Relaxed structures: YInSnBr6

One point defect at a time was put into YInSnBr6: Br vacancy; Sn interstitial. The perfect cell has 27 atoms. Its lattice was held, and the atoms relaxed.

YInSnBr6 (P312), relaxed in HSE06:
{"group": "P312", "cell": {"a": 7.525, "c": 7.155}, "sites": [["Br", "6l", 0.315, 0.0218, 0.2259], ["In", "1d", "1/3", "2/3", 0.5], ["Sn", "1e", "2/3", "1/3", 0], ["Y", "1a", 0, 0, 0]]}

YInSnBr6 (P312), relaxed in r2SCAN:
{"group": "P312", "cell": {"a": 7.501, "c": 6.958}, "sites": [["Br", "6l", 0.3159, 0.0221, 0.2335], ["In", "1d", "1/3", "2/3", 0.5], ["Sn", "1e", "2/3", "1/3", 0], ["Y", "1a", 0, 0, 0]]}

YInSnBr6 (P312), relaxed in r2SCAN+rVV10:
{"group": "P312", "cell": {"a": 7.465, "c": 6.735}, "sites": [["Br", "6l", 0.3166, 0.0237, 0.2413], ["In", "1d", "1/3", "2/3", 0.5], ["Sn", "1e", "2/3", "1/3", 0], ["Y", "1a", 0, 0, 0]]}

A neutral Br vacancy in YInSnBr6 (P312), 27-atom cell, spin-polarized, relaxed in HSE06:
26
Lattice="3.7624 -6.5167 -7.155 -7.5249 0 -7.155 3.7624 6.5167 -7.155" pbc="T T T"
Br -2.445 -4.622 -16.156
Br 5.269 0.05 -15.979
Br -2.233 0.21 -16.016
Br 1.123 -1.994 -15.93
Br 1.311 2.036 -15.82
Br -2.394 4.508 -15.801
Y 0.026 -0.044 -14.362
Sn -3.669 2.195 -14.361
Br -1.085 -2.081 -12.793
Br -1.387 1.818 -12.709
Br 2.225 0.234 -12.629
Br -4.419 4.59 -12.644
In 3.684 -2.206 -10.924
In -3.648 -2.068 -10.876
In -0.177 4.297 -10.556
Br 0.927 -1.991 -8.784
Br 1.043 2.03 -8.725
Br -2.473 -0.004 -8.579
Sn -0.009 -4.248 -7.127
Y -0.081 0.058 -7.101
Sn -4.216 1.733 -6.972
Br 2.774 -4.551 -5.655
Br 2.313 0.207 -5.625
Br -0.909 -2.113 -5.471
Br -1.395 1.784 -5.382
Y 0.02 0.034 -0.182

A neutral Br vacancy in YInSnBr6 (P312), 27-atom cell, spin-polarized, relaxed in PBEsol:
26
Lattice="3.7036 -6.4148 -6.8244 -7.4071 0 -6.8244 3.7036 6.4148 -6.8244" pbc="T T T"
Br -2.468 -4.462 -15.378
Br 5.161 0.028 -15.278
Br -2.251 0.114 -15.298
Br 1.269 1.907 -15.278
Br 1.116 -2.118 -15.172
Br -2.358 4.457 -15.103
Y 0.04 -0.079 -13.721
Sn -3.643 2.166 -13.678
Br -1.001 -2.096 -12.09
Br 2.245 0.256 -12.031
Br -1.316 1.763 -12.046
Br -4.348 4.487 -11.939
In 3.68 -2.142 -10.396
In -3.602 -2.062 -10.343
In -0.212 4.279 -10.228
Br 1.025 -1.912 -8.456
Br 1.073 2.095 -8.361
Br -2.397 0.069 -8.328
Sn 0.008 -4.202 -6.862
Y -0.065 0.079 -6.806
Sn -4.093 1.731 -6.594
Br 2.567 -4.502 -5.283
Br 2.257 0.245 -5.254
Br -0.949 -2.061 -5.217
Br -1.412 1.775 -5.097
Y 0.004 0.044 -0.119

A neutral Br vacancy in YInSnBr6 (P312), 27-atom cell, spin-polarized, relaxed in r2SCAN:
26
Lattice="3.7503 -6.4958 -6.9578 -7.5007 0 -6.9578 3.7503 6.4958 -6.9578" pbc="T T T"
Br -2.544 -4.499 -15.646
Br -2.262 0.059 -15.575
Br 5.252 -0.12 -15.522
Br 1.221 2.028 -15.484
Br 1.241 -2.037 -15.44
Br -2.257 4.561 -15.321
Y 0.037 -0.067 -13.975
Sn -3.66 2.199 -13.989
Br -0.951 -2.135 -12.331
Br -1.443 1.73 -12.289
Br 2.231 0.367 -12.239
Br -4.321 4.503 -12.182
In 3.685 -2.189 -10.696
In -3.657 -2.046 -10.625
In -0.227 4.361 -10.453
Br 1.053 -1.913 -8.617
Br 0.975 2.143 -8.555
Br -2.458 -0.004 -8.449
Sn -0.01 -4.239 -7.006
Y -0.076 0.096 -6.976
Sn -4.207 1.712 -6.735
Br 2.587 -4.615 -5.385
Br 2.273 0.353 -5.411
Br -0.832 -2.121 -5.331
Br -1.458 1.711 -5.181
Y 0.016 0.025 -0.11

A neutral Br vacancy in YInSnBr6 (P312), 27-atom cell, spin-polarized, relaxed in r2SCAN+rVV10:
26
Lattice="3.7324 -6.4647 -6.7351 -7.4648 0 -6.7351 3.7324 6.4647 -6.7351" pbc="T T T"
Br 1.102 2.006 -15.099
Br -2.727 -4.301 -15.028
Br 5.175 -0.27 -14.979
Br -2.33 -0.136 -15.021
Br 1.353 -2.041 -14.936
Br -2.191 4.64 -14.869
Sn -3.657 2.204 -13.578
Y 0.04 -0.089 -13.546
Br -0.756 -2.19 -11.806
Br 2.216 0.487 -11.814
Br -1.468 1.664 -11.845
Br 6.082 1.733 -11.811
Br -4.173 4.442 -11.706
In 3.711 -2.183 -10.517
In -3.673 -2.026 -10.458
In -0.277 4.447 -10.369
Br 1.3 -1.831 -8.292
Br -2.386 -0.112 -8.261
Br 0.939 2.209 -8.309
Sn -0.012 -4.232 -6.84
Y -0.045 0.107 -6.784
Sn -4.126 1.71 -6.516
Br -0.729 -2.127 -5.115
Br 2.199 0.587 -5.099
Br -1.569 1.59 -4.95
Y -0.012 0.04 -0.079

A neutral Sn interstitial in YInSnBr6 (P312), 27-atom cell, relaxed in HSE06:
28
Lattice="3.7624 -6.5167 -7.155 -7.5249 0 -7.155 3.7624 6.5167 -7.155" pbc="T T T"
Br -1.981 0.29 -16.713
Br 1.794 1.728 -16.633
Br -2.492 -4.654 -15.903
Br 1.045 -2.185 -15.874
Br 5.114 -0.091 -15.712
Y 0.164 0.21 -14.932
Sn -0.254 -4.28 -14.066
Br -0.651 2.707 -13.929
Br 2.412 0.41 -13.083
Br -1.481 -0.913 -12.993
Sn -3.105 1.681 -12.786
Br -4.377 4.457 -12.438
In 3.984 -2.402 -11.477
In 0.767 1.987 -10.521
In -4.025 -2.267 -10.135
Br 4.341 4.368 -8.99
Br 1.138 -0.929 -8.667
Sn 3.281 1.718 -8.458
Br -2.467 0.473 -8.411
Sn 0.194 -4.274 -7.463
Br 0.598 2.709 -7.337
Y 3.744 6.462 -7.145
Y -0.285 0.149 -6.54
Br 2.535 -4.506 -5.696
Br -5.158 -0.066 -5.744
Br -1.147 -2.271 -5.576
Br 1.952 0.01 -4.91
Br -1.878 1.648 -4.8

A neutral Sn interstitial in YInSnBr6 (P312), 27-atom cell, relaxed in PBEsol:
28
Lattice="3.7036 -6.4148 -6.8244 -7.4071 0 -6.8244 3.7036 6.4148 -6.8244" pbc="T T T"
Br -1.97 0.153 -15.957
Br 1.8 1.715 -15.946
Br -2.501 -4.5 -15.248
Br 1.138 -2.167 -15.175
Br 4.989 -0.114 -14.983
Y 0.198 0.199 -14.244
Sn -0.251 -4.121 -13.42
Br -0.648 2.702 -13.327
Br 2.403 0.42 -12.399
Br -1.337 -0.941 -12.253
Sn -3.091 1.636 -12.15
Br -4.272 4.348 -11.798
In 3.918 -2.313 -10.887
In 0.593 1.839 -10.14
In -3.933 -2.238 -9.529
Br 4.221 4.283 -8.663
Br 1.125 -0.968 -8.318
Br -2.405 0.514 -8.135
Sn 3.154 1.66 -8.133
Sn 0.222 -4.12 -7.117
Br 0.603 2.7 -7.002
Y 3.688 6.375 -6.825
Y -0.311 0.165 -6.232
Br -5.017 -0.111 -5.519
Br 2.539 -4.382 -5.356
Br -1.214 -2.231 -5.289
Br 1.94 -0.05 -4.655
Br -1.877 1.684 -4.515

A neutral Sn interstitial in YInSnBr6 (P312), 27-atom cell, relaxed in r2SCAN:
28
Lattice="3.7503 -6.4958 -6.9578 -7.5007 0 -6.9578 3.7503 6.4958 -6.9578" pbc="T T T"
Br -2.011 0.234 -16.261
Br 1.802 1.67 -16.263
Br -2.489 -4.613 -15.523
Br 1.073 -2.205 -15.432
Br 5.051 -0.179 -15.259
Y 0.169 0.195 -14.513
Sn -0.259 -4.266 -13.632
Br -0.642 2.729 -13.591
Br 2.419 0.435 -12.667
Br -1.44 -0.886 -12.52
Sn -3.111 1.718 -12.38
Br -4.391 4.465 -12.027
In 3.92 -2.362 -11.094
In 0.732 2.054 -10.275
In -3.943 -2.249 -9.775
Br 4.331 4.365 -8.821
Br 1.086 -0.921 -8.545
Sn 3.258 1.748 -8.256
Br -2.464 0.521 -8.235
Sn 0.207 -4.269 -7.303
Br 0.588 2.73 -7.091
Y 3.732 6.444 -6.953
Y -0.283 0.145 -6.371
Br -5.095 -0.163 -5.62
Br 2.558 -4.443 -5.522
Br -1.169 -2.277 -5.426
Br 2.002 -0.066 -4.806
Br -1.881 1.611 -4.589

A neutral Sn interstitial in YInSnBr6 (P312), 27-atom cell, relaxed in r2SCAN+rVV10:
28
Lattice="3.7324 -6.4647 -6.7351 -7.4648 0 -6.7351 3.7324 6.4647 -6.7351" pbc="T T T"
Br 1.811 1.638 -15.81
Br -2.023 0.189 -15.733
Br -2.477 -4.579 -15.098
Br 1.13 -2.21 -14.929
Br 4.995 -0.245 -14.749
Y 0.186 0.18 -14.032
Sn -0.267 -4.223 -13.156
Br -0.643 2.724 -13.175
Br 2.424 0.468 -12.205
Br -1.371 -0.897 -12.01
Sn -3.123 1.745 -11.936
Br -4.371 4.443 -11.585
In 3.835 -2.301 -10.644
In 0.627 2.103 -9.982
In -3.844 -2.221 -9.445
Br 4.317 4.34 -8.605
Br 1.013 -0.942 -8.378
Br -2.453 0.568 -8.027
Sn 3.216 1.768 -8.02
Sn 0.227 -4.236 -7.11
Br 0.587 2.729 -6.815
Y 3.724 6.407 -6.741
Y -0.297 0.142 -6.177
Br -5.026 -0.227 -5.467
Br 2.596 -4.381 -5.327
Br -1.207 -2.275 -5.263
Br 2.039 -0.15 -4.711
Br -1.891 1.6 -4.375
